Relaxed structures: YBa2Cu3O7

Shear strain was applied to YBa2Cu3O7 between [010] and [100]. The strain is the decrease of the right angle between them, in hundredths of a radian. Only the atoms relaxed in the strained cells.

YBa2Cu3O7 (Pmmm), relaxed in r2SCAN:
{"group": "Pmmm", "cell": {"a": 3.811, "b": 3.873, "c": 11.636}, "sites": [["Ba", "2t", 0.5, 0.5, 0.1818], ["Cu", "1a", 0, 0, 0], ["Cu", "2q", 0, 0, 0.3543], ["O", "1e", 0, 0.5, 0], ["O", "2q", 0, 0, 0.1591], ["O", "2r", 0, 0.5, 0.3775], ["O", "2s", 0.5, 0, 0.3783], ["Y", "1h", 0.5, 0.5, 0.5]]}

YBa2Cu3O7 (Pmmm), +0.75% shear strain between [010] and [100], relaxed in r2SCAN:
{"group": "P2/m", "cell": {"a": 3.811, "b": 11.64, "c": 3.873, "beta": 90.43}, "sites": [["Ba", "2l", 0.5, 0.1818, 0.5], ["Cu", "1a", 0, 0, 0], ["Cu", "2i", 0, 0.3544, 0], ["O", "1c", 0, 0, 0.5], ["O", "2i", 0, 0.159, 0], ["O", "2j", 0.5, 0.3784, 0], ["O", "2k", 0, 0.3775, 0.5], ["Y", "1h", 0.5, 0.5, 0.5]]}

YBa2Cu3O7 (Pmmm), +0.75% shear strain between [010] and [100], relaxed in PBEsol:
{"group": "P2/m", "cell": {"a": 3.786, "b": 11.504, "c": 3.86, "beta": 90.43}, "sites": [["Ba", "2l", 0.5, 0.1815, 0.5], ["Cu", "1a", 0, 0, 0], ["Cu", "2i", 0, 0.3514, 0], ["O", "1c", 0, 0, 0.5], ["O", "2i", 0, 0.1612, 0], ["O", "2j", 0.5, 0.3781, 0], ["O", "2k", 0, 0.3768, 0.5], ["Y", "1h", 0.5, 0.5, 0.5]]}

YBa2Cu3O7 (Pmmm), +1.5% shear strain between [010] and [100], relaxed in r2SCAN:
{"group": "P2/m", "cell": {"a": 3.811, "b": 11.64, "c": 3.873, "beta": 90.86}, "sites": [["Ba", "2l", 0.5, 0.1818, 0.5], ["Cu", "1a", 0, 0, 0], ["Cu", "2i", 0, 0.3544, 0], ["O", "1c", 0, 0, 0.5], ["O", "2i", 0, 0.159, 0], ["O", "2j", 0.5, 0.3784, 0], ["O", "2k", 0, 0.3775, 0.5], ["Y", "1h", 0.5, 0.5, 0.5]]}

YBa2Cu3O7 (Pmmm), +1.5% shear strain between [010] and [100], relaxed in PBEsol:
{"group": "P2/m", "cell": {"a": 3.786, "b": 11.504, "c": 3.86, "beta": 90.86}, "sites": [["Ba", "2l", 0.5, 0.1815, 0.5], ["Cu", "1a", 0, 0, 0], ["Cu", "2i", 0, 0.3514, 0], ["O", "1c", 0, 0, 0.5], ["O", "2i", 0, 0.1611, 0], ["O", "2j", 0.5, 0.3781, 0], ["O", "2k", 0, 0.3768, 0.5], ["Y", "1h", 0.5, 0.5, 0.5]]}

YBa2Cu3O7 (Pmmm), +2.25% shear strain between [010] and [100], relaxed in r2SCAN:
{"group": "P2/m", "cell": {"a": 3.811, "b": 11.64, "c": 3.873, "beta": 91.29}, "sites": [["Ba", "2l", 0.5, 0.1818, 0.5], ["Cu", "1a", 0, 0, 0], ["Cu", "2i", 0, 0.3544, 0], ["O", "1c", 0, 0, 0.5], ["O", "2i", 0, 0.159, 0], ["O", "2j", 0.5, 0.3784, 0], ["O", "2k", 0, 0.3775, 0.5], ["Y", "1h", 0.5, 0.5, 0.5]]}

YBa2Cu3O7 (Pmmm), +2.25% shear strain between [010] and [100], relaxed in PBEsol:
{"group": "P2/m", "cell": {"a": 3.786, "b": 11.504, "c": 3.86, "beta": 91.29}, "sites": [["Ba", "2l", 0.5, 0.1815, 0.5], ["Cu", "1a", 0, 0, 0], ["Cu", "2i", 0, 0.3515, 0], ["O", "1c", 0, 0, 0.5], ["O", "2i", 0, 0.1611, 0], ["O", "2j", 0.5, 0.3781, 0], ["O", "2k", 0, 0.3768, 0.5], ["Y", "1h", 0.5, 0.5, 0.5]]}
